Relaxed structures: RbFeMo2O8

Films of RbFeMo2O8 with (10-10) faces were cut to different thicknesses. Each has the bulk's composition, and bare surfaces. The in-plane lattice was held at the bulk's, and all atoms relaxed.

RbFeMo2O8 (P-3), spin-polarized, not the ground state, relaxed in PBEsol:
{"group": "P-3", "cell": {"a": 5.693, "c": 7.456}, "sites": [["Fe", "1b", 0, 0, 0.5], ["Mo", "2d", "1/3", "2/3", 0.2687], ["O", "2d", "1/3", "2/3", 0.0373], ["O", "6g", 0.1592, 0.8362, 0.3425], ["Rb", "1a", 0, 0, 0]]}

The (10-10) surface of RbFeMo2O8 (P-3), 4.9 Å film, spin-polarized, not the ground state, relaxed in PBEsol:
12
Lattice="5.6926 0 0 0 7.4557 0 0 0 16.2866" pbc="T T F"
O 0 2.896 5.384
O 0.002 0.419 6.637
Mo 0 2.12 6.888
O 1.556 2.506 7.813
O 4.132 2.502 7.808
Rb 2.846 0 8.143
Fe 2.846 3.728 8.143
O 4.137 4.95 8.473
O 1.561 4.953 8.478
Mo 0 5.335 9.398
O 5.69 7.037 9.649
O 0 4.56 10.903

The (10-10) surface of RbFeMo2O8 (P-3), 14.8 Å film, spin-polarized, not the ground state, relaxed in PBEsol:
36
Lattice="5.6926 0 0 0 7.4557 0 0 0 26.1466" pbc="T T F"
O 5.687 0.18 6.51
Mo 5.672 1.882 6.632
O 2.816 4.739 6.85
O 4.14 2.494 7.235
O 1.468 2.513 7.31
Fe 2.843 3.732 8.129
Rb 2.843 7.299 8.216
O 4.264 4.744 9.033
O 1.497 4.765 9.105
O 2.873 2.468 9.622
O 5.691 7.114 9.679
Mo 0.009 5.393 9.843
Mo 2.85 2.029 11.349
O 2.833 0.305 11.431
O 5.661 5.018 11.588
O 1.383 2.639 12.153
O 4.314 2.608 12.183
Rb 0 0 13.073
Fe 0 3.728 13.073
O 1.379 4.847 13.963
O 4.31 4.817 13.994
O 0.031 2.437 14.558
O 2.86 7.151 14.715
Mo 2.842 5.427 14.798
Mo 5.684 2.063 16.304
O 0.001 0.342 16.467
O 2.819 4.988 16.525
O 4.196 2.69 17.041
O 1.428 2.712 17.114
Rb 2.849 0.156 17.931
Fe 2.849 3.724 18.018
O 4.224 4.943 18.837
O 1.552 4.962 18.912
O 2.876 2.717 19.296
Mo 0.02 5.574 19.515
O 0.006 7.276 19.637
